Magnetic moments of Fe3Cd9Si (P63/mmc)

The starting structure is that of Cr3Al9Si (P63/mmc), with Cr replaced by Fe, and Al replaced by Cd.

Method
VASP relaxed the atoms and the lattice in PBE, with PBE PAW potentials (Si, Fe_pv, Cd), a 520 eV cutoff, Gaussian smearing of 0.1 eV and 4×4×3 k-points along the computed cell's own vectors. The spins are collinear and spin–orbit coupling is left out, so no moment has an orbital part. An atom's moment is the part within a sphere round it, so the atoms' moments needn't add up to the cell's. In a test, such moments on V to Ni lay typically 0.2 to 0.4 μB from measured ordered moments. In a test, a search of spin orders like the one below ended with antiparallel spins for three in four known antiferromagnets, and with parallel ones for seven in eight ferromagnets.

Computing times, on virtual CPUs of a shared Intel Xeon server
Method | k-points | Work | Runs | Total CPU time
PBE (VASP) | 4×4×3 | 1 cell of 26 atoms, relaxed | 7 | 4.1 h
A total includes any relaxation, mostly from another method's geometry, and further runs for band edges, spin states, other properties or references, whose cells and meshes can differ.

The PBE formation energy is against the pure elements, each relaxed by the same method, and has no fitted corrections. In a test on known compounds, such values lay typically 0.05 eV per atom from measured enthalpies, and over 0.18 in one case of ten.

Structure
The crystal is hexagonal (P63/mmc). Its 26-atom cell in POSCAR format:
Fe3Cd9Si
1.0
8.2366 0 0
-4.1183 7.1331 0
0 0 8.1988
Si Fe Cd
2 6 18
Direct
0 0 0.5
0 0 0
0.1933 0.0966 0.75
0.8067 0.9034 0.25
0.9034 0.0966 0.75
0.0966 0.9034 0.25
0.9034 0.8067 0.75
0.0966 0.1933 0.25
0.9119 0.4559 0.75
0.0881 0.5441 0.25
0.5441 0.4559 0.75
0.4559 0.5441 0.25
0.5441 0.0881 0.75
0.4559 0.9119 0.25
0.4126 0.2063 0.0618
0.5874 0.7937 0.9382
0.7937 0.2063 0.0618
0.5874 0.7937 0.5618
0.2063 0.7937 0.9382
0.4126 0.2063 0.4382
0.7937 0.5874 0.0618
0.2063 0.7937 0.5618
0.2063 0.4126 0.9382
0.7937 0.2063 0.4382
0.2063 0.4126 0.5618
0.7937 0.5874 0.4382

Spin moments in μB, in the same order of atoms:
PBE: 0.00 0.00 2.24 −2.24 2.24 −2.24 2.24 −2.24 −0.03 0.03 −0.03 0.03 −0.03 0.03 −0.01 0.01 −0.01 0.01 0.01 −0.01 −0.01 0.01 0.01 −0.01 0.01 −0.01

Results
Net spin moment of the 26-atom cell: PBE gives 0.00 μB
Formation energy: PBE gives 0.043 eV/atom
Volume: PBE gives 18.53 Å³ per atom

In PBE the state given has antiparallel spins that cancel, and no gap or one of under 0.1 eV. Its spins started with sizes of 3 μB on Fe. The crystal was first relaxed from a start with parallel spins, and two other patterns of signs were then tried at that geometry. The lower lay 39 meV per atom of Fe below the first state, so it was relaxed in its turn and is the one given. The first had parallel spins, with a net moment of 12.10 μB for this cell. An order that wasn't tried may lie lower. The relaxation kept the symmetry of the atoms and their starting spins. Any distortions of under 0.02 Å were then averaged out.

As the formation energy is positive, the crystal is unstable against its elements in this method.